Relaxed structures: HfZrC2

One point defect at a time was put into HfZrC2: C vacancy (next to 4 Hf and 2 Zr); Zr vacancy; Zr-on-Hf antisite. The perfect cell has 32 atoms. Its lattice was held, and the atoms relaxed.

A neutral C vacancy (next to 4 Hf and 2 Zr) in HfZrC2 (P4/mmm), 32-atom cell, relaxed in r2SCAN (VASP):
{"group": "I4/mmm", "cell": {"a": 9.346, "c": 9.347}, "sites": [["C", "2b", 0, 0, 0.5], ["C", "4c", 0, 0.5, 0], ["C", "8h", 0.2491, 0.2491, 0], ["C", "16n", 0, 0.2489, 0.2486], ["Hf", "8i", 0, 0.26, 0], ["Hf", "8j", 0, 0.2496, 0.5], ["Zr", "4d", 0, 0.5, 0.25], ["Zr", "4e", 0, 0, 0.2573], ["Zr", "8f", 0.25, 0.25, 0.25]]}

A neutral Zr vacancy in HfZrC2 (P4/mmm), 32-atom cell, relaxed in r2SCAN (VASP):
{"group": "I4/mmm", "cell": {"a": 9.346, "c": 9.347}, "sites": [["C", "4d", 0, 0.5, 0.25], ["C", "4e", 0, 0, 0.2403], ["C", "8f", 0.25, 0.25, 0.25], ["C", "8i", 0, 0.2499, 0], ["C", "8j", 0, 0.2606, 0.5], ["Hf", "16n", 0, 0.248, 0.252], ["Zr", "2a", 0, 0, 0], ["Zr", "4c", 0, 0.5, 0], ["Zr", "8h", 0.2478, 0.2478, 0.5]]}

A neutral Zr-on-Hf antisite in HfZrC2 (P4/mmm), 32-atom cell, relaxed in r2SCAN (VASP):
{"group": "I4/mmm", "cell": {"a": 9.346, "c": 9.347}, "sites": [["C", "4d", 0, 0.5, 0.25], ["C", "4e", 0, 0, 0.2517], ["C", "8f", 0.25, 0.25, 0.25], ["C", "8i", 0, 0.2516, 0], ["C", "8j", 0, 0.25, 0.5], ["Hf", "2b", 0, 0, 0.5], ["Hf", "4c", 0, 0.5, 0], ["Hf", "8h", 0.2498, 0.2498, 0.5], ["Zr", "2a", 0, 0, 0], ["Zr", "16n", 0, 0.2502, 0.2502]]}
